Au2AsPSe8 (P1)

This crystal was derived from AuPSe4 (P-1) by replacing 50% of the P by As in an ordered pattern.

How was it computed?
We optimised the atoms and lattice with plane-wave r2SCAN+D3(BJ) in our DFT code. For comparison we relaxed it with the hybrid HSE06+D3(BJ) (our DFT code) and rVV10 (our DFT code).

Computing times, on virtual CPUs of a shared AMD EPYC server
Method | k-points | One run
r2SCAN+D3(BJ) (our DFT code) | 4×3×3 | 2.7 min on 1 CPU
r2SCAN+D3(BJ) (VASP) | 4×3×3 | not given
rVV10 (our DFT code) | 4×3×3 | 1.7 min on 1 CPU
r2SCAN+rVV10+SOC (our DFT code) | 4×3×3 | 3.7 min on 8 CPUs
TASK (GPAW) | 4×3×3 | not given
PBE0-1/3 (VASP) | 2×2×2 | not given
HSE06+D3(BJ) (our DFT code) | 3×2×2 | 88 s on 2 CPUs
One run is the wall time to compute the 12-atom cell from scratch, at fixed geometry with those k-points, plus any analysis of its bands, orbitals and charges, which differs between methods. Semilocal runs correct the energies, forces and stresses of HSE06+D3(BJ) (our DFT code) for a coarse k-mesh, and a single run's time leaves them out.

The formation energy's elemental references include orthorhombic P. HSE06+D3(BJ) (our DFT code): In tests on layered crystals, this functional made a layer's own lattice about 1% too small, and put the layers about 3% too close. The HSE06+D3(BJ) k-mesh is coarse, which can put its gap about 0.05 eV off.

Where are the atoms?
The crystal is triclinic (P1). Its primitive cell in extended XYZ format, in Å:
12
Lattice="5.9809 -0.0786 -0.5071 1.2855 7.288 -0.1204 -0.2257 1.3513 7.9687" pbc="T T T"
As 1.919 6.242 5.708
P 5.112 2.315 1.632
Se 1.013 2.058 1.046
Se 5.92 6.598 6.353
Se 1.806 6.006 3.4
Se 5.278 2.48 3.82
Se 3.038 8.161 6.471
Se 4.016 0.499 0.954
Se 3.033 4.221 6.085
Se 4.075 4.232 1.234
Au 5.965 -0.049 -0.492
Au 3.53 4.243 3.657

What does the calculation predict?
Band gap (eV): r2SCAN+D3(BJ) gives 1.03, HSE06+D3(BJ) gives 1.51, rVV10 gives 0.57
Formation energy (eV/atom): r2SCAN+D3(BJ) gives −0.027, HSE06+D3(BJ) gives 0.034, rVV10 gives 0.049
Volume per atom (Å³): r2SCAN+D3(BJ) gives 28.95, HSE06+D3(BJ) gives 26.94, rVV10 gives 28.98
Bulk modulus (GPa): HSE06+D3(BJ) gives 20, rVV10 gives 19

In r2SCAN+D3(BJ) the gap is indirect; the valence edge is mainly Se p. PBE0-1/3 typically makes a semiconductor's gap 1.1 eV too wide. The hybrid PBE0-1/3 in the program VASP disagrees on the band gap, giving 2.83 eV.

What is known of its stability?
At 0 K, r2SCAN+D3(BJ) finds no imaginary vibration at the zone centre.